Relaxed structures: Cu2HfP2

In Cu2HfP2, every Cu atom was replaced by Li or Ag. Each began in the structure of Cu2HfP2, and the atoms and the lattice relaxed within its symmetry.

Cu2HfP2 (P-3m1), relaxed in LDA (GPAW):
{"group": "P-3m1", "cell": {"a": 3.734, "c": 6.02}, "sites": [["Cu", "2d", "1/3", "2/3", 0.3605], ["Hf", "1a", 0, 0, 0], ["P", "2d", "1/3", "2/3", 0.7509]]}

Cu2HfP2 (P-3m1), relaxed in BEEF-vdW (VASP):
{"group": "P-3m1", "cell": {"a": 3.815, "c": 6.172}, "sites": [["Cu", "2d", "1/3", "2/3", 0.3637], ["Hf", "1a", 0, 0, 0], ["P", "2d", "1/3", "2/3", 0.7564]]}

Cu2HfP2 (P-3m1), relaxed in LAK (VASP):
{"group": "P-3m1", "cell": {"a": 3.821, "c": 6.202}, "sites": [["Cu", "2d", "1/3", "2/3", 0.3657], ["Hf", "1a", 0, 0, 0], ["P", "2d", "1/3", "2/3", 0.7562]]}

Cu2HfP2 (P-3m1), relaxed in HSE03 (our DFT code):
{"group": "P-3m1", "cell": {"a": 3.802, "c": 6.171}, "sites": [["Cu", "2d", "1/3", "2/3", 0.3662], ["Hf", "1a", 0, 0, 0], ["P", "2d", "1/3", "2/3", 0.7565]]}

Li2HfP2 (P-3m1), relaxed in PBEsol (our DFT code):
{"group": "P-3m1", "cell": {"a": 3.793, "c": 6.536}, "sites": [["Hf", "1a", 0, 0, 0], ["Li", "2d", "1/3", "2/3", 0.3756], ["P", "2d", "1/3", "2/3", 0.775]]}

Li2HfP2 (P-3m1), relaxed in BEEF-vdW (VASP):
{"group": "P-3m1", "cell": {"a": 3.828, "c": 6.557}, "sites": [["Hf", "1a", 0, 0, 0], ["Li", "2d", "1/3", "2/3", 0.3767], ["P", "2d", "1/3", "2/3", 0.773]]}

Li2HfP2 (P-3m1), relaxed in LAK (VASP):
{"group": "P-3m1", "cell": {"a": 3.857, "c": 6.591}, "sites": [["Hf", "1a", 0, 0, 0], ["Li", "2d", "1/3", "2/3", 0.3769], ["P", "2d", "1/3", "2/3", 0.7749]]}

Li2HfP2 (P-3m1), relaxed in HSE03 (our DFT code):
{"group": "P-3m1", "cell": {"a": 3.831, "c": 6.57}, "sites": [["Hf", "1a", 0, 0, 0], ["Li", "2d", "1/3", "2/3", 0.376], ["P", "2d", "1/3", "2/3", 0.7748]]}

Li2HfP2 (P-3m1), relaxed in HSE06 (our DFT code):
{"group": "P-3m1", "cell": {"a": 3.83, "c": 6.566}, "sites": [["Hf", "1a", 0, 0, 0], ["Li", "2d", "1/3", "2/3", 0.3762], ["P", "2d", "1/3", "2/3", 0.7748]]}

Ag2HfP2 (P-3m1), relaxed in PBEsol (our DFT code):
{"group": "P-3m1", "cell": {"a": 3.949, "c": 6.534}, "sites": [["Ag", "2d", "1/3", "2/3", 0.3694], ["Hf", "1a", 0, 0, 0], ["P", "2d", "1/3", "2/3", 0.787]]}

Ag2HfP2 (P-3m1), relaxed in LDA (GPAW):
{"group": "P-3m1", "cell": {"a": 3.918, "c": 6.468}, "sites": [["Ag", "2d", "1/3", "2/3", 0.3695], ["Hf", "1a", 0, 0, 0], ["P", "2d", "1/3", "2/3", 0.7859]]}

Ag2HfP2 (P-3m1), relaxed in BEEF-vdW (VASP):
{"group": "P-3m1", "cell": {"a": 3.994, "c": 6.81}, "sites": [["Ag", "2d", "1/3", "2/3", 0.3722], ["Hf", "1a", 0, 0, 0], ["P", "2d", "1/3", "2/3", 0.7968]]}

Ag2HfP2 (P-3m1), relaxed in LAK (VASP):
{"group": "P-3m1", "cell": {"a": 4.005, "c": 6.973}, "sites": [["Ag", "2d", "1/3", "2/3", 0.3761], ["Hf", "1a", 0, 0, 0], ["P", "2d", "1/3", "2/3", 0.8002]]}

Ag2HfP2 (P-3m1), relaxed in HSE03 (our DFT code):
{"group": "P-3m1", "cell": {"a": 3.984, "c": 6.71}, "sites": [["Ag", "2d", "1/3", "2/3", 0.373], ["Hf", "1a", 0, 0, 0], ["P", "2d", "1/3", "2/3", 0.7924]]}

Ag2HfP2 (P-3m1), relaxed in HSE06 (our DFT code):
{"group": "P-3m1", "cell": {"a": 3.982, "c": 6.706}, "sites": [["Ag", "2d", "1/3", "2/3", 0.3732], ["Hf", "1a", 0, 0, 0], ["P", "2d", "1/3", "2/3", 0.7923]]}
